Crystal record: K8Ag2Au2BiSb3 (Cm)

This crystal was derived from K4AgAuSb2 (C2/m; itself made from K2AuSb by substitution) by replacing 25% of the Sb by Bi in an ordered pattern.

Structure relaxed by PBE in the program VASP. Also run on that structure: the hybrid HSE06@PBE (GPAW). Relaxed separately: the machine-learned potential PET-OMat-S+D3(BJ).

Computing times, on virtual CPUs of a shared server
Method | k-points | One run
PBE (VASP) | 3×3×3 | not given
r2SCAN (VASP) | 3×3×3 | not given
HSE06@PBE (GPAW) | 2×2×2 | 5.3 min on 6 CPUs
PET-OMat-S+D3(BJ) | n/a | under 1 s on 1 CPU
One run is the wall time to compute the 16-atom cell from scratch, at fixed geometry with those k-points, plus any analysis of its bands, orbitals and charges, which differs between methods.

Spin-orbit coupling is left out of the properties listed below, though the crystal holds Bi.

The crystal is monoclinic (Cm). Its primitive cell in extended XYZ format, in Å:
16
Lattice="8.1975 0 0.0404 -4.0653 5.3293 6.469 -4.0653 -5.3293 6.469" pbc="T T T"
K 2.838 1.845 4.875
K -1.259 -3.483 4.816
K 1.37 -3.489 8.144
K -2.769 1.816 8.122
K 2.838 -1.845 4.875
K -1.259 3.483 4.816
K 1.37 3.489 8.144
K -2.769 -1.816 8.122
Ag 0.041 0 12.955
Ag 0.023 0 6.489
Bi 2.231 0 1.628
Sb 2.2 0 8.121
Sb -2.173 0 4.875
Sb -2.135 0 11.332
Au -0.019 0 3.267
Au 0.04 0 9.733

Property | Method and value
Band gap (eV) | PBE gives 1.08, HSE06@PBE gives 1.55
Formation energy (eV/atom) | PBE gives −0.449, PET-OMat-S+D3(BJ) gives −0.411
Volume per atom (Å³) | PBE gives 35.44, PET-OMat-S+D3(BJ) gives 32.90
Bulk modulus (GPa) | PET-OMat-S+D3(BJ) gives 19
Harmonic-mean electron mass (m_e) | PBE gives 0.399
Harmonic-mean hole mass (m_e) | PBE gives 1.22

In PBE the gap is indirect; the valence edge is mainly Sb p and Bi p.

At 0 K, PET-OMat-S+D3(BJ) finds no imaginary vibration in a supercell of 32 atoms.